Relaxed structures: Ti2ZnN

The amount of Hg in Ti2ZnN was varied, by putting it in place of one Zn atom in cells of 32 and 16 atoms. In each cell the atoms and the lattice relaxed.

Ti2ZnN (P63/mmc), relaxed in AM05 (VASP):
{"group": "P6_3/mmc", "cell": {"a": 2.987, "c": 13.246}, "sites": [["N", "2a", 0, 0, 0], ["Ti", "4f", "1/3", "2/3", 0.5842], ["Zn", "2c", "1/3", "2/3", 0.25]]}

Ti2ZnN (P63/mmc), relaxed in r2SCAN+D3(BJ)-ATM (our DFT code):
{"group": "P6_3/mmc", "cell": {"a": 2.994, "c": 13.259}, "sites": [["N", "2a", 0, 0, 0], ["Ti", "4f", "1/3", "2/3", 0.5848], ["Zn", "2c", "1/3", "2/3", 0.25]]}

Hg substituting for Zn in Ti2ZnN (P63/mmc), 12.5% Hg, relaxed in r2SCAN (our DFT code):
{"group": "P-6m2", "cell": {"a": 6.024, "c": 13.387}, "sites": [["Hg", "1a", 0, 0, 0], ["N", "2h", "1/3", "2/3", 0.2533], ["N", "6n", 0.3337, 0.1668, 0.2514], ["Ti", "2g", 0, 0, 0.3353], ["Ti", "2i", "2/3", "1/3", 0.1667], ["Ti", "6n", 0.1684, 0.3368, 0.1688], ["Ti", "6n", 0.5005, 0.0009, 0.3359], ["Zn", "1f", "2/3", "1/3", 0.5], ["Zn", "3j", 0.5007, 0.0014, 0], ["Zn", "3k", 0.1659, 0.3319, 0.5]]}

Hg substituting for Zn in Ti2ZnN (P63/mmc), 12.5% Hg, relaxed in PBEsol (our DFT code):
{"group": "P-6m2", "cell": {"a": 5.985, "c": 13.298}, "sites": [["Hg", "1a", 0, 0, 0], ["N", "2h", "1/3", "2/3", 0.2534], ["N", "6n", 0.3338, 0.1669, 0.2514], ["Ti", "2g", 0, 0, 0.335], ["Ti", "2i", "2/3", "1/3", 0.167], ["Ti", "6n", 0.1683, 0.3365, 0.169], ["Ti", "6n", 0.5005, 0.001, 0.3357], ["Zn", "1f", "2/3", "1/3", 0.5], ["Zn", "3j", 0.5002, 0.0005, 0], ["Zn", "3k", 0.166, 0.3319, 0.5]]}

Hg substituting for Zn in Ti2ZnN (P63/mmc), 12.5% Hg, relaxed in r2SCAN+D3(BJ)-ATM (our DFT code):
{"group": "P-6m2", "cell": {"a": 6.003, "c": 13.334}, "sites": [["Hg", "1a", 0, 0, 0], ["N", "2h", "1/3", "2/3", 0.2534], ["N", "6n", 0.3337, 0.1669, 0.2514], ["Ti", "2g", 0, 0, 0.3356], ["Ti", "2i", "2/3", "1/3", 0.1663], ["Ti", "6n", 0.1685, 0.3369, 0.1685], ["Ti", "6n", 0.5005, 0.001, 0.3363], ["Zn", "1f", "2/3", "1/3", 0.5], ["Zn", "3j", 0.5005, 0.0011, 0], ["Zn", "3k", 0.1659, 0.3318, 0.5]]}

Hg substituting for Zn in Ti2ZnN (P63/mmc), 12.5% Hg, relaxed in HSE06 (our DFT code):
{"group": "P-6m2", "cell": {"a": 6.002, "c": 13.448}, "sites": [["Hg", "1a", 0, 0, 0], ["N", "2h", "1/3", "2/3", 0.2529], ["N", "6n", 0.3336, 0.1668, 0.2511], ["Ti", "2g", 0, 0, 0.3336], ["Ti", "2i", "2/3", "1/3", 0.168], ["Ti", "6n", 0.1683, 0.3366, 0.1697], ["Ti", "6n", 0.5004, 0.0008, 0.3342], ["Zn", "1f", "2/3", "1/3", 0.5], ["Zn", "3j", 0.5012, 0.0024, 0], ["Zn", "3k", 0.1663, 0.3325, 0.5]]}

Hg substituting for Zn in Ti2ZnN (P63/mmc), 25% Hg, relaxed in r2SCAN (our DFT code):
16
Lattice="3.0259 0 0 -1.5129 2.6205 0 0 0 26.8317" pbc="T T T"
Ti 1.513 0.873 0.978
Hg 0 1.747 3.354
Ti 1.513 0.873 5.73
N 0 0 6.832
Ti 0 1.747 7.95
Zn 1.513 0.873 10.144
Ti 0 1.747 12.339
N 0 0 13.457
Ti 1.513 0.873 14.575
Zn 0 1.747 16.77
Ti 1.513 0.873 18.965
N 0 0 20.083
Ti 0 1.747 21.2
Zn 1.513 0.873 23.395
Ti 0 1.747 25.59
N 0 0 26.707

Hg substituting for Zn in Ti2ZnN (P63/mmc), 25% Hg, relaxed in PBEsol (our DFT code):
16
Lattice="3.0062 0 0 -1.5031 2.6035 0 0 0 26.6445" pbc="T T T"
Ti 1.503 0.868 0.97
Hg 0 1.736 3.331
Ti 1.503 0.868 5.691
N 0 0 6.786
Ti 0 1.736 7.891
Zn 1.503 0.868 10.074
Ti 0 1.736 12.256
N 0 0 13.363
Ti 1.503 0.868 14.471
Zn 0 1.736 16.653
Ti 1.503 0.868 18.835
N 0 0 19.942
Ti 0 1.736 21.049
Zn 1.503 0.868 23.232
Ti 0 1.736 25.415
N 0 0 26.52

Hg substituting for Zn in Ti2ZnN (P63/mmc), 25% Hg, relaxed in AM05 (VASP):
16
Lattice="3.0073 0 0 -1.5036 2.6044 0 0 0 26.6955" pbc="T T T"
Ti 1.504 0.868 0.973
Hg 0 1.736 3.337
Ti 1.504 0.868 5.701
N 0 0 6.797
Ti 0 1.736 7.903
Zn 1.504 0.868 10.092
Ti 0 1.736 12.28
N 0 0 13.388
Ti 1.504 0.868 14.497
Zn 0 1.736 16.685
Ti 1.504 0.868 18.873
N 0 0 19.981
Ti 0 1.736 21.09
Zn 1.504 0.868 23.278
Ti 0 1.736 25.466
N 0 0 26.572

Hg substituting for Zn in Ti2ZnN (P63/mmc), 25% Hg, relaxed in r2SCAN+D3(BJ)-ATM (our DFT code):
16
Lattice="3.0157 0 0 -1.5079 2.6117 0 0 0 26.7247" pbc="T T T"
Ti 1.508 0.871 0.977
Hg 0 1.741 3.341
Ti 1.508 0.871 5.705
N 0 0 6.808
Ti 0 1.741 7.926
Zn 1.508 0.871 10.106
Ti 0 1.741 12.286
N 0 0 13.404
Ti 1.508 0.871 14.522
Zn 0 1.741 16.703
Ti 1.508 0.871 18.884
N 0 0 20.002
Ti 0 1.741 21.12
Zn 1.508 0.871 23.3
Ti 0 1.741 25.48
N 0 0 26.598

Hg substituting for Zn in Ti2ZnN (P63/mmc), 25% Hg, relaxed in HSE06 (our DFT code):
16
Lattice="3.0142 0 0 -1.5071 2.6104 0 0 0 26.9347" pbc="T T T"
Ti 1.507 0.87 0.986
Hg 0 1.74 3.367
Ti 1.507 0.87 5.748
N 0 0 6.838
Ti 0 1.74 7.942
Zn 1.507 0.87 10.169
Ti 0 1.74 12.397
N 0 0 13.5
Ti 1.507 0.87 14.604
Zn 0 1.74 16.834
Ti 1.507 0.87 19.064
N 0 0 20.168
Ti 0 1.74 21.272
Zn 1.507 0.87 23.499
Ti 0 1.74 25.727
N 0 0 26.83
